Computed properties of Ba6Mo3O14 (P3)

The starting structure is a calculated one from the Alexandria database (agm005710454).

Method
The geometry is from r2SCAN (VASP, 520 eV cutoff) under symmetry constraints. Values from PBEsol (VASP) and the machine-learned potential SevenNet-l3i5 follow a separate relaxation.

Computing times, on virtual CPUs of a shared AMD EPYC server
Method | k-points | One run
r2SCAN (VASP) | 4×4×6 | 9.8 min on 16 CPUs
PBEsol (VASP) | 4×4×6 | 4.9 min on 16 CPUs
OFR2 (VASP) | 4×4×6 | 6 min on 16 CPUs
SevenNet-l3i5 | n/a | 1.2 s on 1 CPU
One run is the wall time to compute the 23-atom cell from scratch, at fixed geometry with those k-points, plus any analysis of its bands, orbitals and charges, which differs between methods.

r2SCAN tends to overstate a metal's moments. r2SCAN often misses the gap of magnetic compounds like this one. The spins were started parallel, and another order may lie lower.

Structure
data_Ba6Mo3O14
_symmetry_space_group_name_H-M 'P3'
_symmetry_Int_Tables_number 143
_cell_length_a 9.617
_cell_length_b 9.617
_cell_length_c 5.182
_cell_angle_alpha 90
_cell_angle_beta 90
_cell_angle_gamma 120
loop_
_atom_site_label
_atom_site_fract_x
_atom_site_fract_y
_atom_site_fract_z
O1 0 0 0.7482
O2 0.3333 0.6667 0.2133
O3 0.0609 0.1977 0.2186
O4 0.2765 0.4702 0.6925
O5 0.4703 0.2746 0.0483
O6 0.5312 0.1365 0.4674
Mo1 0 0 0.0968
Mo2 0.3333 0.6667 0.5625
Mo3 0.6667 0.3333 0.2569
Ba1 0.0203 0.44 0.0055
Ba2 0.3189 0.2245 0.5443

Properties
Property | r2SCAN | PBEsol | SevenNet-l3i5
Formation energy (eV/atom) | −2.732 | −2.578 | n/a
Spin moment per atom (μB) | 0.09 | 0.09 | n/a
Volume per atom (Å³) | 18.04 | 17.53 | 19.11
Bulk modulus (GPa) | n/a | n/a | 39

It has no band gap in r2SCAN, and the states at the Fermi level are mainly Mo d and O p. PBEsol+DMFT in the program w2dynamics has no result, as its self-consistent loop didn't settle.

Stability
At 0 K, SevenNet-l3i5 finds no imaginary vibration in a supercell of 46 atoms.